Relaxed structures: Pt3Ga

Films of Pt3Ga with (101) faces were cut to different thicknesses. Each has the bulk's composition, and bare surfaces. The in-plane lattice was held at the bulk's, and all atoms relaxed.

The (101) surface of Pt3Ga (I4/mcm), 4.5 Å film, relaxed in r2SCAN (doubtful: the cells may differ in a second way, such as a distortion that only some of them made, so their differences needn't come from the stated change):
8
Lattice="5.552 0.0026 0 -2.7235 4.7748 0 0 0 15.5938" pbc="T T F"
Ga 0.078 3.165 6.632
Pt 1.504 0.559 6.723
Pt 4.35 0.986 6.713
Pt 2.603 3.218 6.702
Pt 3.051 0.007 8.891
Pt 1.304 2.239 8.88
Pt -1.402 2.663 8.87
Ga 0.024 0.057 8.961

The (101) surface of Pt3Ga (I4/mcm), 4.5 Å film, relaxed in PBEsol (doubtful: the cells may differ in a second way, such as a distortion that only some of them made, so their differences needn't come from the stated change):
8
Lattice="5.5225 0 0 -2.7112 4.7533 0 0 0 15.5938" pbc="T T F"
Ga 0.07 3.165 6.626
Pt 1.477 0.596 6.727
Pt 4.304 0.966 6.715
Pt 2.613 3.213 6.717
Pt 1.318 2.241 8.879
Pt -1.377 2.611 8.867
Pt 0.298 4.747 8.876
Ga 0.03 0.042 8.967

The (101) surface of Pt3Ga (I4/mcm), 6.7 Å film, relaxed in r2SCAN (doubtful: the cells may differ in a second way, such as a distortion that only some of them made, so their differences needn't come from the stated change):
12
Lattice="5.552 0.0026 0 -2.7235 4.7748 0 0 0 17.8412" pbc="T T F"
Ga 0.041 3.179 6.61
Pt 2.628 3.179 6.627
Pt 1.49 0.604 6.716
Pt 4.313 0.937 6.779
Pt 1.306 2.403 8.843
Ga -0.009 0.132 8.921
Pt -1.481 2.714 8.921
Pt 2.919 0.159 8.998
Pt -0.074 1.599 11.063
Pt 1.651 3.859 11.125
Ga 2.895 1.643 11.231
Pt -1.145 4.191 11.215

The (101) surface of Pt3Ga (I4/mcm), 6.7 Å film, relaxed in PBEsol (doubtful: the cells may differ in a second way, such as a distortion that only some of them made, so their differences needn't come from the stated change):
12
Lattice="5.5225 0 0 -2.7112 4.7533 0 0 0 17.8412" pbc="T T F"
Ga 0.043 3.178 6.616
Pt 2.652 3.171 6.643
Pt 1.471 0.639 6.726
Pt 4.278 0.914 6.786
Pt 1.315 2.402 8.848
Ga 0.001 0.114 8.921
Pt -1.454 2.665 8.921
Pt 2.885 0.148 8.993
Pt -0.053 1.593 11.055
Pt 1.612 3.87 11.115
Ga 2.865 1.638 11.225
Pt -1.168 4.142 11.198

The (101) surface of Pt3Ga (I4/mcm), 9.0 Å film, relaxed in r2SCAN:
16
Lattice="5.552 0.0026 0 -2.7235 4.7748 0 0 0 20.0886" pbc="T T F"
Pt 4.118 1.224 6.544
Ga -0.119 3.351 6.536
Pt 1.304 0.818 6.749
Pt 2.433 3.421 6.833
Pt 0.342 4.684 8.727
Ga 0.045 0.053 8.921
Pt -1.326 2.462 8.917
Pt 1.456 2.185 9.126
Pt -1.252 4.26 10.962
Ga 2.883 1.617 11.167
Pt 1.53 3.983 11.171
Pt -0.138 1.76 11.362
Pt 1.623 0.851 13.34
Pt 3.323 3.026 13.256
Pt 4.362 0.448 13.545
Ga 0.323 3.093 13.553

The (101) surface of Pt3Ga (I4/mcm), 9.0 Å film, relaxed in PBEsol:
16
Lattice="5.5225 0 0 -2.7112 4.7533 0 0 0 20.0886" pbc="T T F"
Pt 4.086 1.162 6.575
Ga -0.103 3.316 6.564
Pt 1.297 0.821 6.765
Pt 2.459 3.391 6.836
Pt 0.308 4.69 8.771
Ga 0.041 0.061 8.939
Pt -1.318 2.461 8.909
Pt 1.445 2.215 9.101
Pt -1.245 4.199 10.987
Ga 2.87 1.6 11.15
Pt 1.518 3.953 11.179
Pt -0.108 1.723 11.318
Pt 1.614 0.839 13.323
Pt 3.263 3.023 13.252
Pt 4.347 0.498 13.514
Ga 0.303 3.098 13.525

The (101) surface of Pt3Ga (I4/mcm), 11.2 Å film, relaxed in r2SCAN:
20
Lattice="5.552 0.0026 0 -2.7235 4.7748 0 0 0 22.336" pbc="T T F"
Pt 4.178 1.149 6.555
Ga -0.057 3.277 6.552
Pt 1.367 0.752 6.73
Pt 2.499 3.346 6.821
Pt 0.372 4.623 8.73
Pt -1.301 2.397 8.94
Ga -2.649 4.77 8.887
Pt 1.479 2.12 9.122
Pt -1.251 4.248 10.961
Ga 2.91 1.583 11.168
Pt 1.536 3.993 11.168
Pt -0.094 1.744 11.375
Pt 3.176 3.088 13.214
Pt 1.525 0.845 13.396
Ga 0.169 3.213 13.449
Pt 4.309 0.54 13.606
Pt 1.603 2.835 15.515
Pt -1.14 2.486 15.606
Ga 0.134 0.222 15.784
Pt 2.639 0.271 15.781

The (101) surface of Pt3Ga (I4/mcm), 11.2 Å film, relaxed in PBEsol:
20
Lattice="5.5225 0 0 -2.7112 4.7533 0 0 0 22.336" pbc="T T F"
Pt 4.155 1.097 6.589
Ga -0.038 3.245 6.585
Pt 1.367 0.757 6.75
Pt 2.527 3.32 6.835
Pt 0.34 4.631 8.77
Ga 0.07 0.006 8.91
Pt -1.296 2.401 8.942
Pt 1.465 2.149 9.105
Pt -1.243 4.206 10.992
Ga 2.887 1.587 11.168
Pt 1.526 3.972 11.168
Pt -0.076 1.721 11.344
Pt 3.127 3.097 13.231
Pt 1.504 0.848 13.394
Ga 0.159 3.207 13.426
Pt 4.274 0.576 13.566
Pt 1.578 2.778 15.501
Pt -1.148 2.473 15.586
Pt 2.664 0.246 15.747
Ga 0.138 0.195 15.751
